Relaxed structures: ZrN

One point defect at a time was put into ZrN: N vacancy; Zr vacancy; H interstitial. The perfect cell has 32 atoms. Its lattice was held, and the atoms relaxed.

A neutral H interstitial in ZrN (Fm-3m), 32-atom cell, relaxed in r2SCAN:
{"group": "I-43m", "cell": {"a": 9.172}, "sites": [["H", "2a", 0, 0, 0], ["N", "8c", 0.1339, 0.1339, 0.8661], ["N", "24g", 0.1242, 0.1242, 0.373], ["Zr", "8c", 0.1229, 0.1229, 0.1229], ["Zr", "24g", 0.1239, 0.3743, 0.3743]]}
